Relaxed structures: ZrSnS2Se2

A uniaxial stress strained ZrSnS2Se2 along [010]. Positive strain is tensile. Indices refer to the conventional cell of the ordered crystal (C2). The atoms and the rest of the lattice relaxed, so that the only stress is the imposed one.

ZrSnS2Se2 (C2), relaxed in PBE (GPAW):
{"group": "C2", "cell": {"a": 8.662, "b": 10.542, "c": 6.085, "beta": 134.21}, "sites": [["S", "4c", 0.2224, 0.7446, 0.9798], ["Se", "4c", 0.2475, 0.0023, 0.4993], ["Sn", "2a", 0, 0.8758, 0], ["Zr", "2b", 0, 0.6303, 0.5]]}

ZrSnS2Se2 (C2), -3% uniaxial strain along [010], relaxed in PBE (GPAW):
{"group": "C2", "cell": {"a": 8.779, "b": 10.226, "c": 6.183, "beta": 134.03}, "sites": [["S", "4c", 0.2199, 0.744, 0.977], ["Se", "4c", 0.2468, 0.0023, 0.4955], ["Sn", "2a", 0, 0.8764, 0], ["Zr", "2b", 0, 0.6309, 0.5]]}

ZrSnS2Se2 (C2), -1.5% uniaxial strain along [010], relaxed in PBE (GPAW):
{"group": "C2", "cell": {"a": 8.723, "b": 10.384, "c": 6.133, "beta": 134.13}, "sites": [["S", "4c", 0.2211, 0.2444, 0.4784], ["Se", "4c", 0.2472, 0.5024, 0.9974], ["Sn", "2b", 0, 0.3761, 0.5], ["Zr", "2a", 0, 0.1305, 0]]}

ZrSnS2Se2 (C2), +1.5% uniaxial strain along [010], relaxed in PBE (GPAW):
{"group": "C2", "cell": {"a": 8.597, "b": 10.7, "c": 6.035, "beta": 134.29}, "sites": [["S", "4c", 0.2238, 0.2449, 0.4813], ["Se", "4c", 0.2479, 0.5023, 0.0012], ["Sn", "2b", 0, 0.3756, 0.5], ["Zr", "2a", 0, 0.1301, 0]]}

ZrSnS2Se2 (C2), +3% uniaxial strain along [010], relaxed in PBE (GPAW):
{"group": "C2", "cell": {"a": 8.528, "b": 10.858, "c": 5.984, "beta": 134.37}, "sites": [["S", "4c", 0.2255, 0.7452, 0.9831], ["Se", "4c", 0.2483, 0.0022, 0.5034], ["Sn", "2a", 0, 0.8754, 0], ["Zr", "2b", 0, 0.63, 0.5]]}

ZrSnS2Se2 (C2), +3% uniaxial strain along [010], other dimensions held, relaxed in PBE (GPAW):
{"group": "C2", "cell": {"a": 8.664, "b": 10.858, "c": 6.085, "beta": 134.22}, "sites": [["S", "4c", 0.2171, 0.745, 0.9741], ["Se", "4c", 0.2477, 0.0021, 0.4946], ["Sn", "2a", 0, 0.8757, 0], ["Zr", "2b", 0, 0.6301, 0.5]]}
